Relaxed structures: ScInN2

Shear strain was applied to ScInN2 between [001] and [010]. The strain is the decrease of the right angle between them, in hundredths of a radian. Indices refer to the conventional cell of the ordered crystal (Cm). On the hexagonal axes of the simpler crystal in which Sc and In aren't told apart, [001] is of the type <10-10> and [010] is of the type <11-20>. Only the atoms relaxed in the strained cells.

ScInN2 (Cm), +1.2% shear strain between [001] and [010], relaxed in PBE (VASP):
8
Lattice="0.0214 3.5732 0 -6.1576 -0.0369 0.0001 3.0057 -1.7685 5.5548" pbc="T T T"
In -5.133 1.76 0.001
N -2.122 -0.007 2.042
N 1.053 1.798 2.205
Sc -4.125 -0.028 2.74
In -1.065 1.774 2.738
N 1.958 0.009 4.855
N -1.032 1.772 4.936
Sc 1.001 1.797 5.48

ScInN2 (Cm), +2.4% shear strain between [001] and [010], relaxed in PBE (VASP):
8
Lattice="0.0429 3.5732 0 -6.1576 -0.0739 0.0001 2.995 -1.7504 5.5548" pbc="T T T"
In -5.122 1.734 0.001
N -2.122 -0.015 2.042
N 1.064 1.81 2.206
Sc -4.125 -0.056 2.74
In -1.054 1.761 2.738
N 1.958 0.019 4.854
N -1.021 1.758 4.936
Sc 1.012 1.808 5.48

ScInN2 (Cm), +3.6% shear strain between [001] and [010], relaxed in PBE (VASP):
8
Lattice="0.0643 3.5732 0 -6.1576 -0.1108 0.0001 2.9843 -1.7323 5.5548" pbc="T T T"
In -5.112 1.707 0.001
N -2.122 -0.022 2.042
N 1.074 1.822 2.206
Sc -4.124 -0.084 2.739
In -1.043 1.747 2.738
N 1.958 0.028 4.854
N -1.01 1.744 4.937
Sc 1.022 1.819 5.48
